CoPdB2 (Amm2)

CoPdB2 was derived from CoNiB2 (Amm2) by replacing Ni by Pd.

How was it computed?
Structure relaxed by r2SCAN in our DFT code. Relaxed separately: the hybrid HSE06 (our DFT code), PBEsol (our DFT code) and the machine-learned potential MACE-MPA-0.

Computing times, on virtual CPUs of a shared AMD EPYC server
Method | k-points | One run
r2SCAN (our DFT code) | 13×14×14 | 80 s on 1 CPU
PBEsol (our DFT code) | 13×14×14 | 60 s on 1 CPU
revTPSS (VASP) | 13×14×14 | not given
rMS-RPBEl (VASP) | 13×14×14 | not given
HSE06 (our DFT code) | 11×11×11 | 59 s on 4 CPUs
RPA@PBEsol (VASP) | n/a | not given
MACE-MPA-0 | n/a | under 1 s on 1 CPU
One run is the wall time to compute the 4-atom cell from scratch, at fixed geometry with those k-points, plus any analysis of its bands, orbitals and charges, which differs between methods. The RPA's time for a cell covers about twenty starts of its program, on the primitive cell and several k-meshes, which count as one run.

The properties listed below are for a state with no moment on Co. The Fermi velocity is from interpolated bands, which at times puts it 10 to 20% too low. HSE06 tends to make a metal's bands too wide and its moments too large, so a GGA is often nearer to measurement. The density of states is a broadened average over interpolated bands, and can be 20% or more from the value at the Fermi level itself.

Where are the atoms?
data_CoPdB2
_symmetry_space_group_name_H-M 'Amm2'
_symmetry_Int_Tables_number 38
_cell_length_a 3.051
_cell_length_b 3.062
_cell_length_c 7.723
_cell_angle_alpha 90
_cell_angle_beta 90
_cell_angle_gamma 90
loop_
_atom_site_label
_atom_site_fract_x
_atom_site_fract_y
_atom_site_fract_z
B1 0 0 0.3049
B2 0.5 0 0.4291
Co1 0 0 0.9905
Pd1 0.5 0 0.7039

What does the calculation predict?
Property | r2SCAN | HSE06 | PBEsol | MACE-MPA-0
Formation energy (eV/atom) | −0.030 | 0.031 | −0.164 | −0.090
Volume per atom (Å³) | 9.02 | 8.91 | 8.89 | 9.17
Bulk modulus (GPa) | n/a | 257 | 273 | 226
Density of states at E_F (states/eV per atom) | 0.49 | 0.34 | 0.50 | n/a
Shear modulus (GPa) | n/a | 95 | 96 | 82
Debye temperature from elasticity (K) | n/a | 533 | 535 | 498
Highest phonon at Γ (cm⁻¹) | 760 | 771 | 743 | 651
Mean Fermi velocity (10⁵ m/s) | 3.6 | 5.2 | 3.5 | n/a

It has no band gap in r2SCAN, and the states at the Fermi level are mainly Co d and B p. It has none in HSE06 either.

What is known of its stability?
At 0 K, r2SCAN finds no imaginary vibration at the zone centre. The RPA's numerical error is about 5 meV per atom in a crystal with a clear gap and 15 in one without (40 in a magnetic metal), or at times three times that, so it doesn't resolve smaller differences. Its formation energies count from magnetic elements whose own energies can be 0.1 to 0.2 eV per atom off. In RPA@PBEsol (VASP), at the r2SCAN geometry and so with some strain energy, this crystal's formation energy from the elements is −0.046 eV/atom.